Crystal record: IrPtCuAl3 (Pmm2)

This crystal was modelled from CoPtCuAl3 (Pmm2; itself made from Al2Cu by substitution) by replacing Co by Ni, then replacing Ni by Ir.

How was it computed?
r2SCAN: meta-GGA DFT (VASP), gave the structure
HSE06: hybrid DFT (VASP), at the r2SCAN geometry
PBEsol: plane-wave DFT (VASP), relaxed for itself

Computing times, on virtual CPUs of a shared Intel Xeon server
Method | k-points | One run
r2SCAN (VASP) | 9×9×7 | not given
r2SCAN (GPAW) | 9×9×7 | 2.9 min on 6 CPUs
PBEsol (VASP) | 9×9×7 | not given
LAK (VASP) | 9×9×7 | not given
HSE06 (VASP) | 8×8×6 | not given
HSE12s (VASP) | 8×8×6 | not given
One run is the wall time to compute the 6-atom cell from scratch, at fixed geometry with those k-points, plus any analysis of its bands, orbitals and charges, which differs between methods. HSE06 (VASP) takes its exact exchange from every second k-point along each axis.

A machine-learned potential finds that this structure, once disturbed, distorts and gains at least 343 meV per atom. HSE06 tends to make a metal's bands too wide and its moments too large, so a GGA is often nearer to measurement. The density of states is a broadened average over interpolated bands, and can be 20% or more from the value at the Fermi level itself.

Where are the atoms?
The crystal is orthorhombic (Pmm2). Its primitive cell in JSON:
{"lattice_angstrom": [[4.042, 0.0, 0.0], [0.0, 4.1586, 0.0], [0.0, 0.0, 5.8478]], "species": ["Al", "Al", "Al", "Ir", "Cu", "Pt"], "fractional": [[0.5, 0.0, 0.2577], [0.0, 0.5, 0.2702], [0.5, 0.0, 0.7452], [0.0, 0.5, 0.7146], [0.0, 0.0, 0.4888], [0.0, 0.0, 0.0235]]}

What does the calculation predict?
Property | Method and value
Formation energy (eV/atom) | r2SCAN gives −0.235, PBEsol gives −0.176
Volume per atom (Å³) | r2SCAN gives 16.38, PBEsol gives 16.25
Density of states at E_F (states/eV per atom) | r2SCAN gives 0.47, HSE06 gives 0.36, PBEsol gives 0.51

It has no band gap in r2SCAN. It has none in HSE06 or HSE12s either. RPA@r2SCAN in the program VASP has no result, as it didn't converge within the allowed steps.

What is known of its stability?
At 0 K, the machine-learned potential PET-OMat-S finds it unstable, with imaginary vibration at the zone centre (down to 140i cm⁻¹).